Relaxed structures: ZrSiO4

Biaxial strain was applied to ZrSiO4 in the (110) plane. Positive strain is tensile. Indices refer to the conventional cell of the ordered crystal (F-43m). The atoms and the rest of the lattice relaxed, so that the only stress is the imposed one.

ZrSiO4 (F-43m), -0.5% biaxial strain in the (110) plane, relaxed in PBEsol:
{"group": "Imm2", "cell": {"a": 5.8, "b": 5.868, "c": 8.202}, "sites": [["O", "4c", 0.2285, 0, 0.614], ["O", "4d", 0, 0.2272, 0.3856], ["Si", "2a", 0, 0, 0.4992], ["Zr", "2b", 0, 0.5, 0.2515]]}

ZrSiO4 (F-43m), -1% biaxial strain in the (110) plane, relaxed in PBEsol:
{"group": "Imm2", "cell": {"a": 5.771, "b": 5.907, "c": 8.161}, "sites": [["O", "4c", 0.229, 0, 0.614], ["O", "4d", 0, 0.2263, 0.3852], ["Si", "2a", 0, 0, 0.4984], ["Zr", "2b", 0, 0.5, 0.253]]}

ZrSiO4 (F-43m), -1.5% biaxial strain in the (110) plane, relaxed in PBEsol:
{"group": "Imm2", "cell": {"a": 5.742, "b": 5.946, "c": 8.12}, "sites": [["O", "4c", 0.2296, 0, 0.6141], ["O", "4d", 0, 0.2254, 0.3848], ["Si", "2a", 0, 0, 0.4976], ["Zr", "2b", 0, 0.5, 0.2547]]}

ZrSiO4 (F-43m), -1.5% biaxial strain in the (110) plane, other dimensions held, relaxed in PBEsol:
{"group": "Imm2", "cell": {"a": 5.742, "b": 5.829, "c": 8.12}, "sites": [["O", "4c", 0.2288, 0, 0.614], ["O", "4d", 0, 0.2269, 0.3854], ["Si", "2a", 0, 0, 0.499], ["Zr", "2b", 0, 0.5, 0.2521]]}
